Relaxed structures: ZnGa2SnN4

In ZnGa2SnN4, every Ga atom was replaced by Al, Sc or In. Each began in the structure of ZnGa2SnN4, and the atoms and the lattice relaxed within its symmetry.

ZnGa2SnN4 (Pm), relaxed in LAK (VASP):
{"group": "Pm", "cell": {"a": 5.405, "b": 3.321, "c": 5.736, "beta": 90.02}, "sites": [["Ga", "1a", 0.4914, 0, 0.6564], ["Ga", "1b", 0.5008, 0.5, 0.1779], ["N", "1a", 0.1312, 0, 0.6622], ["N", "1a", 0.6115, 0, 0.002], ["N", "1b", 0.1339, 0.5, 0.168], ["N", "1b", 0.6094, 0.5, 0.5016], ["Sn", "1a", 0.0024, 0, 0.9926], ["Zn", "1b", 0.9922, 0.5, 0.506]]}

ZnIn2SnN4 (Pm), relaxed in LAK (VASP):
{"group": "Pm", "cell": {"a": 5.67, "b": 3.507, "c": 6.094, "beta": 90.1}, "sites": [["In", "1a", 0.495, 0, 0.6591], ["In", "1b", 0.5037, 0.5, 0.1756], ["N", "1a", 0.1092, 0, 0.6676], ["N", "1a", 0.6306, 0, 0.9995], ["N", "1b", 0.1107, 0.5, 0.1626], ["N", "1b", 0.631, 0.5, 0.5022], ["Sn", "1a", 0.9995, 0, 0.991], ["Zn", "1b", 0.9931, 0.5, 0.5091]]}

ZnSc2SnN4 (Pm), held on the lattice of ZnGa2SnN4, relaxed in r2SCAN (VASP):
{"group": "Pm", "cell": {"a": 5.356, "b": 3.287, "c": 5.668, "beta": 90.02}, "sites": [["N", "1a", 0.1182, 0, 0.6592], ["N", "1a", 0.621, 0, 0.0027], ["N", "1b", 0.1138, 0.5, 0.1715], ["N", "1b", 0.6257, 0.5, 0.4999], ["Sc", "1a", 0.5006, 0, 0.6598], ["Sc", "1b", 0.5019, 0.5, 0.1753], ["Sn", "1a", 0.9986, 0, 0.9919], ["Zn", "1b", 0.9929, 0.5, 0.5064]]}

ZnSc2SnN4 (Pm), held on the lattice of ZnGa2SnN4, relaxed in PBEsol (VASP):
{"group": "Pm", "cell": {"a": 5.348, "b": 3.279, "c": 5.652, "beta": 90.03}, "sites": [["N", "1a", 0.119, 0, 0.6578], ["N", "1a", 0.6197, 0, 0.0029], ["N", "1b", 0.1146, 0.5, 0.1725], ["N", "1b", 0.6256, 0.5, 0.5003], ["Sc", "1a", 0.5007, 0, 0.66], ["Sc", "1b", 0.5017, 0.5, 0.1756], ["Sn", "1a", 0.9986, 0, 0.9914], ["Zn", "1b", 0.9928, 0.5, 0.5062]]}
